Zn4Ga2O7 (P63/mmc)

The starting structure is that of Zn4In2O7 (P6_3/mmc), with In replaced by Ga.

How was it computed?
We optimised the atoms and lattice with plane-wave PBEsol in VASP, keeping the symmetry. We then ran the hybrid PBE0@PBE (GPAW) on the result. For comparison we relaxed it with the machine-learned potential MACE-MPA-0.

Computing times, on virtual CPUs of a shared server
Method | k-points | One run
PBEsol (VASP) | 8×8×1 | not given
revTPSS (VASP) | 8×8×1 | not given
PBE0@PBE (GPAW) | 4×4×1 | 5.7 min on 8 CPUs
MACE-MPA-0 | n/a | under 1 s on 1 CPU
One run is the wall time to compute the 26-atom cell from scratch, at fixed geometry with those k-points, plus any analysis of its bands, orbitals and charges, which differs between methods.

Where are the atoms?
data_Zn4Ga2O7
_symmetry_space_group_name_H-M 'P63/mmc'
_symmetry_Int_Tables_number 194
_cell_length_a 3.2
_cell_length_b 3.2
_cell_length_c 32.938
_cell_angle_alpha 90
_cell_angle_beta 90
_cell_angle_gamma 120
loop_
_atom_site_label
_atom_site_fract_x
_atom_site_fract_y
_atom_site_fract_z
O1 0 0 0.1089
O2 0.3333 0.6667 0.0288
O3 0.3333 0.6667 0.1892
O4 0 0 0.25
Zn1 0.3333 0.6667 0.0885
Zn2 0 0 0.1687
Ga1 0 0 0
Ga2 0.3333 0.6667 0.25

Zn has 4 O at 1.97 Å.

What does the calculation predict?
Property | PBEsol | PBE0@PBE | MACE-MPA-0
Band gap (eV) | 0.92 | 3.58 | n/a
Formation energy (eV/atom) | −1.646 | n/a | −1.712
Volume per atom (Å³) | 11.23 | n/a | 11.73
Bulk modulus (GPa) | 165 | n/a | 147
Harmonic-mean electron mass (m_e) | 0.173 | n/a | n/a
Shear modulus (GPa) | 49 | n/a | 46
Debye temperature from elasticity (K) | 433 | n/a | 421
Highest TO phonon at Γ (cm⁻¹) | 649 | n/a | 609

In PBEsol the gap is direct; the valence edge is mainly O p and Zn d; the conduction edge is mainly O s, Ga s and Zn s.

What is known of its stability?
At 0 K, PBEsol finds no imaginary vibration at the zone centre.